MnAg3 (I4/mmm)

This crystal was built from MnPd3 (I4/mmm) by replacing Pd by Ag.

The DFT code relaxed the cell in PBEsol, with the DFT code's soft PAW datasets, plane waves to 420 eV, Gaussian smearing of 0.1 eV. That geometry also served for the hybrid HSE06. A copy was also relaxed with the machine-learned potential MACE-MPA-0.

Computing times, on virtual CPUs of a shared AMD EPYC server
Method | k-points | One run
PBEsol | 9×9×9 | 1.7 min on 1 CPU
r2SCAN | 9×9×9 | 84 s on 1 CPU
HSE06 | 7×7×7 | 82 s on 16 CPUs
MACE-MPA-0 | n/a | under 1 s on 1 CPU
PBEsol+DMFT (w2dynamics) | 10×10×10 | not given
One run is the wall time to compute the 8-atom cell from scratch, at fixed geometry with those k-points, plus any analysis of its bands, orbitals and charges, which differs between methods. DMFT's k-points and times are for primitive cells, which can have fewer atoms, and one run covers its bands and all the iterations of its loop.

PBEsol: This metal's shear constants change too much with the k-mesh or smearing to give. The formation energy's elemental references include antiferromagnetic fcc Mn. HSE06 tends to make a metal's bands too wide and its moments too large, so a GGA is often nearer to measurement. The density of states is a broadened average over interpolated bands, and can be 20% or more from the value at the Fermi level itself. Bulk MnAg3 was computed with parallel spins. At its relaxed geometry under PBEsol, the lower of two antiparallel starts ends about 20 meV per magnetic atom lower, so the moment, gap and stability given are not the ground state's.

The crystal is tetragonal, I4/mmm (No. 139), with a = 4.026 Å, c = 16.022 Å. Its sites are Mn 4e (0, 0, 0.1262); Ag 4c (0, 1/2, 0), 4d (0, 1/2, 1/4), 4e (0, 0, 0.3756).

Formation energy (eV/atom): PBEsol gives 0.211, MACE-MPA-0 gives 0.151
Spin moment per atom (μB): PBEsol gives 1.07, HSE06 gives 1.16
Volume per atom (Å³): PBEsol gives 16.23, MACE-MPA-0 gives 17.37
Bulk modulus (GPa): PBEsol gives 115, MACE-MPA-0 gives 88
Density of states at E_F (states/eV per atom): PBEsol gives 0.52, HSE06 gives 0.26
Highest phonon at Γ (cm⁻¹): PBEsol gives 189, MACE-MPA-0 gives 168

It has no band gap in PBEsol. It has none in HSE06 either. Dynamical mean-field theory (PBEsol+DMFT in w2dynamics; U = 6 eV and J = 0.76 eV on Mn d) describes the paramagnet at 600 K. Such results depend on U and J. The paramagnet is a metal whose carriers scatter strongly off the large moments of Mn, so no mass enhancement is given. It has unscreened d moments of up to 3.9 μB.

At 0 K, PBEsol finds no imaginary vibration at the zone centre. In PBEsol it is unstable against its elements.